Crystal record: ScMn4Ga4Al4 (I4/mmm)

The starting structure is that of ScFe4Al8 (I4/mmm), with Fe replaced by Mn, and the Al on one of its sites replaced by Ga.

VASP relaxed the atoms and the lattice in PBE, with PBE PAW potentials (Al, Sc_sv, Mn_pv, Ga_d), a 520 eV cutoff, Gaussian smearing of 0.1 eV and 6×6×6 k-points along the computed cell's own vectors. The spins are collinear and spin–orbit coupling is left out, so no moment has an orbital part. An atom's moment is the part within a sphere round it, so the atoms' moments needn't add up to the cell's. In a test, such moments on V to Ni lay typically 0.2 to 0.4 μB from measured ordered moments. In a test, a search of spin orders like the one below ended with antiparallel spins for three in four known antiferromagnets, and with parallel ones for seven in eight ferromagnets.

Computing times, on virtual CPUs of a shared Intel Xeon server
Method | k-points | Work | Runs | Total CPU time
PBE (VASP) | 6×6×6 | 1 cell of 13 atoms, relaxed | 7 | 5 h
A total includes any relaxation, mostly from another method's geometry, and further runs for band edges, spin states, other properties or references, whose cells and meshes can differ.

The PBE formation energy is against the pure elements, each relaxed by the same method, and has no fitted corrections. In a test on known compounds, such values lay typically 0.05 eV per atom from measured enthalpies, and over 0.18 in one case of ten. It doesn't show whether the crystal is stable against other compounds.

The crystal is tetragonal, I4/mmm (No. 139), with a = 8.653 Å, c = 5.190 Å. These and the sites are of the conventional cell, and the computed one has 13 atoms.

Element | Site | Position | Spin moment in PBE (μB)
Al | 8j | 0, 0.2251, 1/2 | −0.04
Sc | 2a | 0, 0, 0 | −0.10
Mn | 8f | 1/4, 1/4, 1/4 | 1.97
Ga | 8i | 0, 0.3242, 0 | −0.05

Net spin moment of the 13-atom cell: PBE gives 7.39 μB
Formation energy: PBE gives −0.294 eV/atom
Volume: PBE gives 14.94 Å³ per atom

In PBE the state given has parallel spins, and no gap or one of under 0.1 eV. Its spins started with sizes of 4 μB on Mn. The crystal was first relaxed from a start with parallel spins, and two other patterns of signs were then tried at that geometry. The first state is the one given. The nearest other had antiparallel spins that cancel, and lay 16 meV per atom of Mn above it. An order that wasn't tried may lie lower. The relaxation kept the symmetry of the atoms and their starting spins. Any distortions of under 0.02 Å were then averaged out.